Crystal record: In2ZnSnO4 (P-3m1)

In2ZnSnO4 was modelled from Cu2ZnSnO4 (P-3m1; itself made from CuInO2 by substitution) by replacing Cu by In.

The geometry is from PBEsol (GPAW, 800 eV cutoff) under symmetry constraints. Values from the machine-learned potential MACE-MPA-0 and LDA (VASP) follow a separate relaxation.

Computing times, on virtual CPUs of a shared server
Method | k-points | One run
PBEsol (GPAW) | 13×13×3 | 2.7 min on 8 CPUs
LDA (VASP) | 13×13×3 | not given
MACE-MPA-0 | n/a | under 1 s on 1 CPU
One run is the wall time to compute the 8-atom cell from scratch, at fixed geometry with those k-points, plus any analysis of its bands, orbitals and charges, which differs between methods.

The cell's proportions changed by 32% as it relaxed. A machine-learned potential finds that this structure, once disturbed, distorts and gains at least 100 meV per atom. The density of states is a broadened average over interpolated bands, and can be 20% or more from the value at the Fermi level itself. The orbitals' densities at the program's own Fermi level add up to more than the PBEsol density of states. Two such values in three are over 10% too low, and some by half.

The crystal is trigonal (P-3m1). Its primitive cell in JSON:
{"lattice_angstrom": [[3.1575, 0.0, 0.0], [-1.5788, 2.7345, 0.0], [0.0, 0.0, 14.7049]], "species": ["O", "O", "O", "O", "In", "In", "Zn", "Sn"], "fractional": [[0.3333, 0.6667, 0.0701], [0.6667, 0.3333, 0.5709], [0.3333, 0.6667, 0.4291], [0.6667, 0.3333, 0.9299], [0.6667, 0.3333, 0.7091], [0.3333, 0.6667, 0.2909], [0.0, 0.0, 0.5], [0.0, 0.0, 0.0]]}

At 0 K, MACE-MPA-0 finds no imaginary vibration in a supercell of 32 atoms.

Property | Method and value
Formation energy (eV/atom) | PBEsol gives −1.088, MACE-MPA-0 gives −1.213
Volume per atom (Å³) | PBEsol gives 15.87, MACE-MPA-0 gives 18.27, LDA gives 15.22
Bulk modulus (GPa) | MACE-MPA-0 gives 36
Density of states at E_F (states/eV per atom) | PBEsol gives 0.29, LDA gives 0.31

It has no band gap in PBEsol.